Sc6Ni7Tl8Ga8 (Fm-3m)

The starting structure is that of Sc6Ir7Ga16 (Fm-3m), with Ir replaced by Ni, and the Ga on one of its sites replaced by Tl.

Method
VASP relaxed the atoms and the lattice in PBE, with PBE PAW potentials (Sc_sv, Ni_pv, Ga_d, Tl_d), a 520 eV cutoff, Gaussian smearing of 0.1 eV and 4×4×4 k-points along the computed cell's own vectors. The spins are collinear and spin–orbit coupling is left out, so no moment has an orbital part. An atom's moment is the part within a sphere round it, so the atoms' moments needn't add up to the cell's.

Computing times, on virtual CPUs of a shared Intel Xeon server
Method | k-points | Work | Runs | Total CPU time
PBE (VASP) | 4×4×4 | 1 cell of 29 atoms, relaxed | 4 | 11 h
A total includes any relaxation, mostly from another method's geometry, and further runs for band edges, spin states, other properties or references, whose cells and meshes can differ.

The PBE formation energy is against the pure elements, each relaxed by the same method, and has no fitted corrections. In a test on known compounds, such values lay typically 0.05 eV per atom from measured enthalpies, and over 0.18 in one case of ten. It doesn't show whether the crystal is stable against other compounds.

Structure
The crystal is cubic, Fm-3m (No. 225), with a = 12.825 Å. These and the sites are of the conventional cell, and the computed one has 29 atoms.

Element | Site | Position | Spin moment in PBE (μB)
Sc | 24e | 0, 0, 0.1929 | 0.00
Ni | 4b | 0, 0, 1/2 | 0.00
Ni | 24d | 0, 1/4, 1/4 | 0.00
Ga | 32f | 0.1505, 0.1505, 0.1505 | 0.00
Tl | 32f | 0.1253, 0.1253, 0.3747 | 0.00

Results
Net spin moment of the 29-atom cell: PBE gives 0.00 μB
Formation energy: PBE gives −0.197 eV/atom
Volume: PBE gives 18.18 Å³ per atom

In PBE the state given has no atom with a moment of 0.1 μB or more, and no gap or one of under 0.1 eV. Its spins started with sizes of 1.5 μB on Ni. The crystal was first relaxed from a start with parallel spins, and two other patterns of signs were then tried at that geometry. Both ended with much the same moments as the first. An order that wasn't tried may lie lower. The relaxation kept the symmetry of the atoms and their starting spins. Any distortions of under 0.02 Å were then averaged out.